AuCu6Ge (P-6m2)

This crystal was built from PdCu6Ge (P-6m2) by replacing Pd by Au.

Structure relaxed by r2SCAN in our DFT code. Relaxed separately: PBEsol (our DFT code).

Computing times, on virtual CPUs of a shared AMD EPYC server
Method | k-points | One run
r2SCAN (our DFT code) | 8×8×9 | 85 s on 1 CPU
PBEsol (our DFT code) | 8×8×9 | 58 s on 1 CPU
r2SCAN+rVV10 (VASP) | 8×8×9 | not given
r2SCAN-L (VASP) | 8×8×9 | not given
HSE06 (our DFT code) | 7×7×7 | 86 s on 6 CPUs
HISS (our DFT code) | 7×7×7 | 80 s on 6 CPUs
One run is the wall time to compute the 8-atom cell from scratch, at fixed geometry with those k-points, plus any analysis of its bands, orbitals and charges, which differs between methods.

The resistivity is only the part that phonons cause in a perfect, ordered crystal, by the Boltzmann equation with harmonic phonons and no thermal expansion. In tests, half of 74 compounds measured 1.1 to 2 times r2SCAN's value, or 1.2 to 2.1 times PBEsol's, in part from their defects. A quarter measured more, carbides often several times as much, and a few about a third less than was computed. Spin-orbit coupling is left out, and can matter with Au: in tests with Ta, W, Re, Ir and Pt, leaving it out put the resistivity 4 to 36% low. The mean over directions is the inverse of the mean conductivity, and is near a polycrystal's value.

Property | r2SCAN | PBEsol
Formation energy (eV/atom) | −0.007 | −0.036
Volume per atom (Å³) | 12.73 | 12.54
Resistivity from phonons at 300 K (mean over directions), in μΩ cm | 9.57 | 9.64
Bulk modulus (GPa) | n/a | 159

It has no band gap in r2SCAN. It has none in HSE06 or HISS either.

At 0 K, r2SCAN finds no imaginary vibration in a supercell of 96 atoms.

The crystal is hexagonal (P-6m2). Its primitive cell in fractional coordinates:
a, b, c = 5.249, 5.249, 4.27 Å; α, β, γ = 90°, 90°, 120°
Cu 0.5015 0.4985 0
Cu 0.997 0.4985 0
Cu 0.5015 0.003 0
Cu 0.8272 0.1728 0.5
Cu 0.3456 0.1728 0.5
Cu 0.8272 0.6544 0.5
Ge 0.3333 0.6667 0.5
Au 0 0 0